Computed properties of Li2Zn3 (P-3m1)

This crystal was built from Au2Zn3 (P-3m1) by replacing Au by Li.

Method
r2SCAN: meta-GGA DFT (our DFT code), gave the structure
HSE06: hybrid DFT (our DFT code), relaxed for itself
PBEsol: plane-wave DFT (our DFT code), relaxed for itself
PET-MAD-S 1.6: machine-learned potential, relaxed for itself

Computing times, on virtual CPUs of a shared AMD EPYC server
Method | k-points | One run
r2SCAN (our DFT code) | 10×10×7 | 20 s on 1 CPU
r2SCAN (VASP) | 10×10×7 | not given
PBEsol (our DFT code) | 10×10×7 | 18 s on 1 CPU
r2SCAN+SOC (our DFT code) | 10×10×7 | 35 s on 1 CPU
HSE06 (our DFT code) | 8×8×6 | 37 s on 2 CPUs
PET-MAD-S 1.6 | n/a | under 1 s on 1 CPU
One run is the wall time to compute the 5-atom cell from scratch, at fixed geometry with those k-points, plus any analysis of its bands, orbitals and charges, which differs between methods.

A machine-learned potential finds that this structure, once disturbed, distorts and gains at least 185 meV per atom. HSE06 tends to make a metal's bands too wide and its moments too large, so a GGA is often nearer to measurement. The density of states is a broadened average over interpolated bands, and can be 20% or more from the value at the Fermi level itself.

Structure
data_Li2Zn3
_symmetry_space_group_name_H-M 'P-3m1'
_symmetry_Int_Tables_number 164
_cell_length_a 4.186
_cell_length_b 4.186
_cell_length_c 5.177
_cell_angle_alpha 90
_cell_angle_beta 90
_cell_angle_gamma 120
loop_
_atom_site_label
_atom_site_fract_x
_atom_site_fract_y
_atom_site_fract_z
Zn1 0 0 0
Zn2 0.6667 0.3333 0.3568
Li1 0.3333 0.6667 0.1527

Properties
Property | r2SCAN | HSE06 | PBEsol | PET-MAD-S 1.6
Formation energy (eV/atom) | 0.078 | 0.061 | 0.076 | 0.045
Volume per atom (Å³) | 15.71 | 16.66 | 15.34 | 15.71
Bulk modulus (GPa) | n/a | n/a | 37 | n/a
Density of states at E_F (states/eV per atom) | 0.37 | 0.36 | 0.38 | n/a
Highest phonon at Γ (cm⁻¹) | n/a | n/a | 426 | 431

It has no band gap in r2SCAN. It has none in HSE06 either.

Stability
At 0 K, HSE06 finds no imaginary vibration at the zone centre, though PET-MAD-S 1.6 finds almost no stiffness against one strain. In r2SCAN it is unstable against its elements.